Crystal record: PdNiPb (P4/nmm)

PdNiPb was derived from PdNiGe (P4/nmm) by replacing Ge by Pb.

We optimised the atoms and lattice with plane-wave PBEsol in VASP, keeping the symmetry. For comparison we relaxed it with the machine-learned potential SevenNet-0.

Computing times, on virtual CPUs of a shared server
Method | k-points | One run
PBEsol (VASP) | 11×11×7 | 2.7 min on 1 CPU
r2SCAN (VASP) | 11×11×7 | 2.2 min on 4 CPUs
SevenNet-0 | n/a | under 1 s on 1 CPU
One run is the wall time to compute the 6-atom cell from scratch, at fixed geometry with those k-points, plus any analysis of its bands, orbitals and charges, which differs between methods.

The properties listed below are for a state with no moment on Ni. The plasma energy is the unscreened one, from the bands' slopes on the Fermi surface, which was sampled on a fine grid of its own, and not on the k-mesh. It is not the plasmon's energy, which is shifted by transitions between bands. Among metals that have been measured, Drude fits to optical data mostly come within 10% of such values for simple and noble metals. They are up to about 40% lower for transition metals and their compounds, and lower still for strongly correlated ones. The mean over directions is a root mean square. Spin-orbit coupling can matter with Pb: in tests on metals with 5d elements, it lowered the plasma energy by 5% typically and 17% at most. The product ρλ of resistivity and mean free path follows from the Fermi surface alone, which was sampled on a fine grid of its own, and not on the k-mesh. It assumes one mean free path λ for all electrons, and gives neither ρ nor λ by itself. The smaller it is, the less resistivity a thin film's or wire's surfaces add. As a guide to real films it is rough: among metals that have been measured, fits to resistivity against thickness match it for some, and are larger for most, at times tenfold. The mean over directions is a harmonic one. Spin-orbit coupling can matter with Pb: in tests on W and Pt, it raised ρλ by 10 to 25%.

Formation energy (eV/atom): PBEsol gives −0.034, SevenNet-0 gives −0.043
Volume per atom (Å³): PBEsol gives 16.88, SevenNet-0 gives 17.61
Drude plasma energy (mean over directions), in eV: PBEsol gives 4.37
Resistivity times mean free path, ρλ (mean over directions), in 10⁻¹⁶ Ω m²: PBEsol gives 13.4

It has no band gap in PBEsol, and the states at the Fermi level are mainly Ni d and Pd d.

At 0 K, SevenNet-0 finds it unstable against strain.

The crystal is tetragonal (P4/nmm). Its primitive cell in POSCAR format:
PdNiPb
1.0
3.9778 0 0
0 3.9778 0
0 0 6.4024
Ni Pb Pd
2 2 2
Direct
0.5 0.5 0
0 0 0
0.5 0 0.2925
0 0.5 0.7074
0.5 0 0.7286
0 0.5 0.2714